Monoclinic K3Rb3H4Br2 from first principles

This crystal was modelled from K3H2F (Immm) by replacing 50% of the K by Cs in an ordered pattern, then replacing Cs by Rb, then replacing F by Br.

How was it computed?
We optimised the atoms and lattice with plane-wave HSE06 in our DFT code, keeping the symmetry. For comparison we relaxed it with r2SCAN (our DFT code) and r2SCAN+D4+SOC (our DFT code).

Computing times, on virtual CPUs of a shared AMD EPYC server
Method | k-points | One run
HSE06 (our DFT code) | 4×4×4 | 1.8 min on 2 CPUs
HSE06 (VASP) | 3×3×3 | not given
r2SCAN (our DFT code) | 4×4×4 | 82 s on 1 CPU
r2SCAN+D4+SOC (our DFT code) | 4×4×4 | 99 s on 2 CPUs
HISS (our DFT code) | 3×3×3 | 55 s on 2 CPUs
One run is the wall time to compute the 12-atom cell from scratch, at fixed geometry with those k-points, plus any analysis of its bands, orbitals and charges, which differs between methods. Semilocal runs correct the energies, forces and stresses of HSE06 (VASP) and HISS (our DFT code) for a coarse k-mesh, and a single run's time leaves them out.

The formation energy's elemental references include the Br2 molecule.

Where are the atoms?
The crystal is monoclinic (C2). Its primitive cell in extended XYZ format, in Å:
12
Lattice="4.3846 6.3644 0 4.3818 -6.3625 0 -2.1923 -3.1822 -6.6476" pbc="T T T"
H 4.41 -3.152 -4.501
H -0.028 -3.21 -4.501
H 6.478 -0.008 -2.221
H 2.288 0.01 -2.221
Br 2.149 -6.372 -6.6
Br 2.233 0.009 -6.6
K 2.192 3.182 -6.535
K 4.383 0.001 -0.067
K 4.383 0.001 -4.148
Rb 2.191 -3.181 -2.554
Rb 2.192 3.182 -2.486
Rb 0 0 -4.1

What does the calculation predict?
Property | Method and value
Band gap (eV) | HSE06 gives 4.50, r2SCAN gives 3.97, r2SCAN+D4+SOC gives 3.98
Formation energy (eV/atom) | HSE06 gives −0.740, r2SCAN gives −0.838, r2SCAN+D4+SOC gives −0.857
Volume per atom (Å³) | HSE06 gives 30.90, r2SCAN gives 30.45, r2SCAN+D4+SOC gives 30.09
Harmonic-mean electron mass (m_e) | HSE06 gives 0.625, r2SCAN gives 0.646, r2SCAN+D4+SOC gives 0.649

In HSE06 the gap is indirect; the valence edge is mainly H s.

What is known of its stability?
At 0 K, PBEsol in our DFT code finds a vibration that is very soft or unstable, though the hybrid HISS in our DFT code finds no imaginary vibration at the zone centre.